Relaxed structures: MgZn4Se4Te

Biaxial strain was applied to MgZn4Se4Te in the (001) plane. Positive strain is tensile. Indices refer to the conventional cell of the ordered crystal (Imm2). On the tetragonal axes of the simpler crystal in which Mg and Zn aren't told apart, (001) is of the type {001}. The atoms and the rest of the lattice relaxed, so that the only stress is the imposed one.

MgZn4Se4Te (Imm2), relaxed in r2SCAN (VASP):
{"group": "Imm2", "cell": {"a": 4.112, "b": 4.113, "c": 29.014}, "sites": [["Mg", "2b", 0, 0.5, 0.7967], ["Se", "2a", 0, 0, 0.0549], ["Se", "2a", 0, 0, 0.2443], ["Se", "2a", 0, 0, 0.6495], ["Se", "2a", 0, 0, 0.8491], ["Te", "2a", 0, 0, 0.4521], ["Zn", "2b", 0, 0.5, 0.0073], ["Zn", "2b", 0, 0.5, 0.1968], ["Zn", "2b", 0, 0.5, 0.397], ["Zn", "2b", 0, 0.5, 0.6023]]}

MgZn4Se4Te (Imm2), relaxed in PBEsol (VASP):
{"group": "Imm2", "cell": {"a": 4.093, "b": 4.095, "c": 28.888}, "sites": [["Mg", "2a", 0, 0, 0.7967], ["Se", "2b", 0, 0.5, 0.0548], ["Se", "2b", 0, 0.5, 0.2437], ["Se", "2b", 0, 0.5, 0.6492], ["Se", "2b", 0, 0.5, 0.8498], ["Te", "2b", 0, 0.5, 0.4524], ["Zn", "2a", 0, 0, 0.0074], ["Zn", "2a", 0, 0, 0.1965], ["Zn", "2a", 0, 0, 0.3974], ["Zn", "2a", 0, 0, 0.6021]]}

MgZn4Se4Te (Imm2), -1.2% biaxial strain in the (001) plane, relaxed in r2SCAN (VASP):
{"group": "Imm2", "cell": {"a": 4.063, "b": 4.064, "c": 29.422}, "sites": [["Mg", "2a", 0, 0, 0.7967], ["Se", "2b", 0, 0.5, 0.0548], ["Se", "2b", 0, 0.5, 0.2443], ["Se", "2b", 0, 0.5, 0.6495], ["Se", "2b", 0, 0.5, 0.8492], ["Te", "2b", 0, 0.5, 0.4521], ["Zn", "2a", 0, 0, 0.0072], ["Zn", "2a", 0, 0, 0.1969], ["Zn", "2a", 0, 0, 0.397], ["Zn", "2a", 0, 0, 0.6022]]}

MgZn4Se4Te (Imm2), -1.2% biaxial strain in the (001) plane, relaxed in PBEsol (VASP):
{"group": "Imm2", "cell": {"a": 4.044, "b": 4.046, "c": 29.31}, "sites": [["Mg", "2b", 0, 0.5, 0.7968], ["Se", "2a", 0, 0, 0.0547], ["Se", "2a", 0, 0, 0.2438], ["Se", "2a", 0, 0, 0.6492], ["Se", "2a", 0, 0, 0.85], ["Te", "2a", 0, 0, 0.4523], ["Zn", "2b", 0, 0.5, 0.0072], ["Zn", "2b", 0, 0.5, 0.1965], ["Zn", "2b", 0, 0.5, 0.3974], ["Zn", "2b", 0, 0.5, 0.602]]}

MgZn4Se4Te (Imm2), -2.4% biaxial strain in the (001) plane, relaxed in r2SCAN (VASP):
{"group": "Imm2", "cell": {"a": 4.013, "b": 4.014, "c": 29.817}, "sites": [["Mg", "2b", 0, 0.5, 0.7968], ["Se", "2a", 0, 0, 0.0547], ["Se", "2a", 0, 0, 0.2444], ["Se", "2a", 0, 0, 0.6495], ["Se", "2a", 0, 0, 0.8493], ["Te", "2a", 0, 0, 0.4521], ["Zn", "2b", 0, 0.5, 0.0071], ["Zn", "2b", 0, 0.5, 0.1969], ["Zn", "2b", 0, 0.5, 0.3971], ["Zn", "2b", 0, 0.5, 0.6021]]}

MgZn4Se4Te (Imm2), -2.4% biaxial strain in the (001) plane, relaxed in PBEsol (VASP):
{"group": "Imm2", "cell": {"a": 3.995, "b": 3.997, "c": 29.722}, "sites": [["Mg", "2b", 0, 0.5, 0.7969], ["Se", "2a", 0, 0, 0.0545], ["Se", "2a", 0, 0, 0.2439], ["Se", "2a", 0, 0, 0.6492], ["Se", "2a", 0, 0, 0.8501], ["Te", "2a", 0, 0, 0.4523], ["Zn", "2b", 0, 0.5, 0.0071], ["Zn", "2b", 0, 0.5, 0.1966], ["Zn", "2b", 0, 0.5, 0.3975], ["Zn", "2b", 0, 0.5, 0.602]]}

MgZn4Se4Te (Imm2), -3.6% biaxial strain in the (001) plane, relaxed in r2SCAN (VASP):
{"group": "Imm2", "cell": {"a": 3.964, "b": 3.965, "c": 30.21}, "sites": [["Mg", "2a", 0, 0, 0.7969], ["Se", "2b", 0, 0.5, 0.0545], ["Se", "2b", 0, 0.5, 0.2445], ["Se", "2b", 0, 0.5, 0.6494], ["Se", "2b", 0, 0.5, 0.8495], ["Te", "2b", 0, 0.5, 0.4521], ["Zn", "2a", 0, 0, 0.007], ["Zn", "2a", 0, 0, 0.1969], ["Zn", "2a", 0, 0, 0.3972], ["Zn", "2a", 0, 0, 0.602]]}

MgZn4Se4Te (Imm2), -3.6% biaxial strain in the (001) plane, relaxed in PBEsol (VASP):
{"group": "Imm2", "cell": {"a": 3.946, "b": 3.947, "c": 30.127}, "sites": [["Mg", "2a", 0, 0, 0.797], ["Se", "2b", 0, 0.5, 0.0544], ["Se", "2b", 0, 0.5, 0.2439], ["Se", "2b", 0, 0.5, 0.6492], ["Se", "2b", 0, 0.5, 0.8502], ["Te", "2b", 0, 0.5, 0.4523], ["Zn", "2a", 0, 0, 0.007], ["Zn", "2a", 0, 0, 0.1965], ["Zn", "2a", 0, 0, 0.3976], ["Zn", "2a", 0, 0, 0.6019]]}

MgZn4Se4Te (Imm2), -3.6% biaxial strain in the (001) plane, other dimensions held, relaxed in r2SCAN (VASP):
{"group": "Imm2", "cell": {"a": 3.964, "b": 3.965, "c": 29.014}, "sites": [["Mg", "2a", 0, 0, 0.7968], ["Se", "2b", 0, 0.5, 0.0547], ["Se", "2b", 0, 0.5, 0.2445], ["Se", "2b", 0, 0.5, 0.6495], ["Se", "2b", 0, 0.5, 0.8492], ["Te", "2b", 0, 0.5, 0.4521], ["Zn", "2a", 0, 0, 0.0072], ["Zn", "2a", 0, 0, 0.1969], ["Zn", "2a", 0, 0, 0.3968], ["Zn", "2a", 0, 0, 0.6022]]}

MgZn4Se4Te (Imm2), -3.6% biaxial strain in the (001) plane, other dimensions held, relaxed in PBEsol (VASP):
{"group": "Imm2", "cell": {"a": 3.946, "b": 3.947, "c": 28.888}, "sites": [["Mg", "2a", 0, 0, 0.7968], ["Se", "2b", 0, 0.5, 0.0547], ["Se", "2b", 0, 0.5, 0.244], ["Se", "2b", 0, 0.5, 0.6493], ["Se", "2b", 0, 0.5, 0.8497], ["Te", "2b", 0, 0.5, 0.4522], ["Zn", "2a", 0, 0, 0.0073], ["Zn", "2a", 0, 0, 0.1967], ["Zn", "2a", 0, 0, 0.3971], ["Zn", "2a", 0, 0, 0.6021]]}
